Computed properties of ZrGe3Si2N8 (Pm)

This crystal was built from SnGe3Si2N8 (Pm; itself made from Si3N4 by substitution) by replacing Sn by Zr.

PBE: plane-wave DFT (VASP), gave the structure
HSE06@PBE: hybrid DFT (GPAW), at the PBE geometry
MACE-MPA-0: machine-learned potential, relaxed for itself
mBJ: DFT with a model potential (VASP), at the PBE geometry

Computing times, on virtual CPUs of a shared server
Method | k-points | One run
PBE (VASP) | 4×8×4 | not given
mBJ (VASP) | 4×8×4 | not given
HSE06@PBE (GPAW) | 2×5×2 | 2.7 min on 4 CPUs
MACE-MPA-0 | n/a | under 1 s on 1 CPU
One run is the wall time to compute the 14-atom cell from scratch, at fixed geometry with those k-points, plus any analysis of its bands, orbitals and charges, which differs between methods.

A machine-learned potential finds that this structure, once disturbed, distorts and gains at least 5 meV per atom.

The crystal is monoclinic (Pm). Its primitive cell in extended XYZ format, in Å:
14
Lattice="-8.0679 0 0.1595 0 -3.0982 0 3.8939 0 7.0582" pbc="T T T"
N 0.031 0 4.59
N -4.076 -1.549 2.514
N -3.186 0 4.694
N -1.67 -1.549 7.152
N 2.617 -1.549 4.952
N -6.739 0 2.325
N -1.067 -1.549 2.403
N -2.667 0 0.22
Si -3.914 -1.549 4.254
Si -0.258 0 2.883
Ge -5.817 -1.549 1.895
Ge 1.686 0 5.399
Ge -2.627 -1.549 1.311
Zr -1.53 0 5.933

Zr has 4 N at 1.98 to 2.07 Å; Si has 4 N at 1.73 to 1.81 Å; Ge has 4 N at 1.82 to 1.93 Å.

Property | Method and value
Band gap (eV) | PBE gives 2.15, HSE06@PBE gives 3.48, mBJ gives 3.26
Formation energy (eV/atom) | PBE gives −0.543, MACE-MPA-0 gives −0.581
Volume per atom (Å³) | PBE gives 12.74, MACE-MPA-0 gives 12.76
Bulk modulus (GPa) | MACE-MPA-0 gives 154
Harmonic-mean electron mass (m_e) | PBE gives 0.350

In PBE the valence edge is mainly N p; the conduction edge is mainly N s and Ge s.

At 0 K, MACE-MPA-0 finds no imaginary vibration in a supercell of 56 atoms.